Relaxed structures: Y2Au3AgGa4

One point defect at a time was put into Y2Au3AgGa4: Au-on-Ga antisite (site 3 of 3); Au vacancy (5-fold site). The perfect cell has 30 atoms. Its lattice was held, and the atoms relaxed.

A neutral Au-on-Ga antisite (site 3 of 3) in Y2Au3AgGa4 (P-4m2), 30-atom cell, relaxed in r2SCAN:
30
Lattice="-4.255 -4.255 0 -8.5101 4.255 0 0 0 -10.781" pbc="T T T"
Au -2.147 -2.135 -10.668
Ag -8.532 0.052 -10.697
Au -6.363 2.135 -10.668
Ag -8.488 4.203 -10.697
Ga -6.376 -0.026 -9.316
Ga -2.134 0.026 -9.316
Ga -10.638 0 -9.231
Y -4.261 -2.12 -8.128
Y -4.249 2.12 -8.128
Y -8.51 2.128 -7.964
Au -6.333 -0.05 -6.871
Au -2.177 0.05 -6.871
Au -10.638 0 -6.788
Ga -2.254 -2.078 -5.452
Ga -6.256 2.078 -5.452
Ga -4.305 -4.126 -5.449
Ga -8.46 -0.129 -5.449
Ga -6.383 -2.128 -5.341
Ga -4.255 0 -5.343
Au -8.51 2.128 -4.318
Au -4.264 -2.116 -3.849
Au -4.246 2.116 -3.849
Y -10.638 0 -2.787
Y -6.399 0.024 -2.665
Y -2.111 -0.024 -2.665
Au -8.51 2.128 -1.685
Ga -4.223 -2.182 -1.401
Ga -8.542 -2.073 -1.401
Au -6.383 -2.128 -0.022
Ag -4.255 0 -0.024

A neutral Au-on-Ga antisite (site 3 of 3) in Y2Au3AgGa4 (P-4m2), 30-atom cell, relaxed in PBEsol:
30
Lattice="-4.1682 -4.1682 0 -8.3363 4.1682 0 0 0 -11.0041" pbc="T T T"
Ag -8.357 0.048 -10.922
Au -10.42 2.077 -10.886
Au -6.252 2.091 -10.886
Ag -8.315 4.12 -10.922
Ga -6.241 -0.037 -9.493
Ga -2.095 0.037 -9.493
Ga -10.42 0 -9.401
Y -4.166 -2.078 -8.309
Y -4.171 2.078 -8.309
Y -8.336 2.084 -8.136
Au -6.202 -0.057 -7.055
Au -2.135 0.057 -7.055
Au -10.42 0 -6.963
Ga -4.223 -4.04 -5.562
Ga -2.209 -2.027 -5.567
Ga -8.282 -0.129 -5.562
Ga -6.127 2.027 -5.567
Ga -6.252 -2.084 -5.45
Ga -4.168 0 -5.458
Au -8.336 2.084 -4.351
Au -4.176 -2.07 -3.891
Au -4.16 2.07 -3.891
Y -10.42 0 -2.838
Y -6.273 0.021 -2.705
Y -2.063 -0.021 -2.705
Au -8.336 2.084 -1.729
Ga -4.117 -2.137 -1.445
Ga -8.387 -2.031 -1.445
Au -6.252 -2.084 -0.044
Ag -4.168 0 -0.025

A neutral Au vacancy (5-fold site) in Y2Au3AgGa4 (P-4m2), 30-atom cell, relaxed in r2SCAN:
29
Lattice="-4.255 -4.255 0 -8.5101 4.255 0 0 0 -10.781" pbc="T T T"
Au -6.383 -2.128 -10.751
Ag -4.255 0 -10.769
Ga -10.638 0 -9.294
Ga -6.406 0.033 -9.32
Ga -2.105 -0.033 -9.32
Y -8.51 2.128 -8.077
Y -4.282 -2.107 -8.044
Y -4.228 2.107 -8.044
Au -2.071 -0.055 -6.832
Au -10.638 0 -6.774
Au -6.439 0.055 -6.832
Ga -6.383 -2.128 -5.422
Ga -4.255 0 -5.426
Ga -8.5 0.258 -5.176
Ga -10.381 2.134 -5.178
Ga -6.639 2.121 -5.178
Ga -8.52 3.997 -5.176
Au -4.193 -2.191 -4.022
Au -8.572 -2.064 -4.022
Y -10.638 0 -2.721
Y -6.343 -0.029 -2.739
Y -2.167 0.029 -2.739
Ga -8.51 2.128 -1.835
Ga -4.277 -2.116 -1.508
Ga -4.233 2.116 -1.508
Ag -8.519 0.063 -0.086
Au -10.605 2.107 -0.084
Au -6.415 2.148 -0.084
Ag -8.501 4.192 -0.086

A neutral Au vacancy (5-fold site) in Y2Au3AgGa4 (P-4m2), 30-atom cell, relaxed in PBEsol:
29
Lattice="-4.1682 -4.1682 0 -8.3363 4.1682 0 0 0 -11.0041" pbc="T T T"
Au -6.252 -2.084 -10.958
Ag -4.168 0 -10.984
Ga -10.42 0 -9.481
Ga -6.281 0.044 -9.499
Ga -2.055 -0.044 -9.499
Y -4.204 -2.058 -8.234
Y -8.336 2.084 -8.245
Y -4.133 2.058 -8.234
Au -2.032 -0.054 -7.012
Au -10.42 0 -6.969
Au -6.304 0.054 -7.012
Ga -6.252 -2.084 -5.524
Ga -4.168 0 -5.525
Ga -8.334 0.222 -5.309
Ga -10.198 2.083 -5.309
Ga -6.475 2.086 -5.309
Ga -8.339 3.946 -5.309
Au -4.114 -2.141 -4.035
Au -8.391 -2.027 -4.035
Y -10.42 0 -2.777
Y -6.221 -0.021 -2.785
Y -2.115 0.021 -2.785
Ga -8.336 2.084 -1.852
Ga -8.312 -2.095 -1.534
Ga -4.193 -2.073 -1.534
Ag -8.345 0.057 -0.082
Au -10.386 2.064 -0.089
Au -6.286 2.104 -0.089
Ag -8.328 4.111 -0.082
